Relaxed structures: ZrPd2Au

In ZrPd2Au, a fraction x of the Au atoms was replaced by Hg. Every composition used one cell of 8 atoms with 2 of these sites, and the atoms and the lattice relaxed.

ZrPd2Au (Fmmm), relaxed in r2SCAN (our DFT code):
{"group": "Fmmm", "cell": {"a": 5.74, "b": 5.747, "c": 8.106}, "sites": [["Au", "4b", 0, 0, 0.5], ["Pd", "8f", 0.25, 0.25, 0.25], ["Zr", "4a", 0, 0, 0]]}

ZrPd2Au (Fmmm), relaxed in PBEsol (our DFT code):
{"group": "Fmmm", "cell": {"a": 5.697, "b": 5.704, "c": 8.038}, "sites": [["Au", "4b", 0, 0, 0.5], ["Pd", "8f", 0.25, 0.25, 0.25], ["Zr", "4a", 0, 0, 0]]}

ZrPd2Au (started in Fmmm), relaxed in GAM (VASP):
{"group": "I4/mmm", "cell": {"a": 4.131, "c": 8.227}, "sites": [["Au", "2b", 0, 0, 0.5], ["Pd", "4d", 0, 0.5, 0.25], ["Zr", "2a", 0, 0, 0]]}

ZrPd2Au (Fmmm), relaxed in r2SCAN+D3(BJ) (our DFT code):
{"group": "Fmmm", "cell": {"a": 5.709, "b": 5.716, "c": 8.06}, "sites": [["Au", "4b", 0, 0, 0.5], ["Pd", "8f", 0.25, 0.25, 0.25], ["Zr", "4a", 0, 0, 0]]}

ZrPd2Au (Fmmm), relaxed in rev-vdW-DF2 (CP2K):
{"group": "Fmmm", "cell": {"a": 5.76, "b": 5.765, "c": 8.121}, "sites": [["Au", "4b", 0, 0, 0.5], ["Pd", "8f", 0.25, 0.25, 0.25], ["Zr", "4a", 0, 0, 0]]}

Zr2Pd4HgAu (Cmmm), relaxed in PBEsol (our DFT code):
{"group": "Cmmm", "cell": {"a": 5.764, "b": 8.011, "c": 5.768}, "sites": [["Au", "2d", 0, 0, 0.5], ["Hg", "2b", 0, 0.5, 0], ["Pd", "8m", 0.25, 0.25, 0.2519], ["Zr", "2a", 0, 0, 0], ["Zr", "2c", 0, 0.5, 0.5]]}

Zr2Pd4HgAu (Cmmm), relaxed in GAM (VASP):
{"group": "Cmmm", "cell": {"a": 5.924, "b": 8.195, "c": 5.926}, "sites": [["Au", "2d", 0, 0, 0.5], ["Hg", "2b", 0, 0.5, 0], ["Pd", "8m", 0.25, 0.25, 0.2517], ["Zr", "2a", 0, 0, 0], ["Zr", "2c", 0, 0.5, 0.5]]}

Zr2Pd4HgAu (Cmmm), relaxed in r2SCAN+D3(BJ) (our DFT code):
{"group": "Cmmm", "cell": {"a": 5.781, "b": 8.027, "c": 5.783}, "sites": [["Au", "2d", 0, 0, 0.5], ["Hg", "2b", 0, 0.5, 0], ["Pd", "8m", 0.25, 0.25, 0.2517], ["Zr", "2a", 0, 0, 0], ["Zr", "2c", 0, 0.5, 0.5]]}

Zr2Pd4HgAu (Cmmm), relaxed in HSE06 (our DFT code):
{"group": "Cmmm", "cell": {"a": 5.815, "b": 8.036, "c": 5.816}, "sites": [["Au", "2d", 0, 0, 0.5], ["Hg", "2b", 0, 0.5, 0], ["Pd", "8m", 0.25, 0.25, 0.2517], ["Zr", "2a", 0, 0, 0], ["Zr", "2c", 0, 0.5, 0.5]]}

Zr2Pd4HgAu (Cmmm), relaxed in rev-vdW-DF2 (CP2K):
{"group": "Cmmm", "cell": {"a": 5.838, "b": 8.097, "c": 5.843}, "sites": [["Au", "2d", 0, 0, 0.5], ["Hg", "2b", 0, 0.5, 0], ["Pd", "8m", 0.25, 0.25, 0.2527], ["Zr", "2a", 0, 0, 0], ["Zr", "2c", 0, 0.5, 0.5]]}

ZrPd2Hg (Fmmm), relaxed in r2SCAN (our DFT code):
{"group": "Fmmm", "cell": {"a": 5.958, "b": 5.961, "c": 7.875}, "sites": [["Hg", "4b", 0, 0, 0.5], ["Pd", "8f", 0.25, 0.25, 0.25], ["Zr", "4a", 0, 0, 0]]}

ZrPd2Hg (Fmmm), relaxed in PBEsol (our DFT code):
{"group": "Fmmm", "cell": {"a": 5.876, "b": 5.877, "c": 7.887}, "sites": [["Hg", "4b", 0, 0, 0.5], ["Pd", "8f", 0.25, 0.25, 0.25], ["Zr", "4a", 0, 0, 0]]}
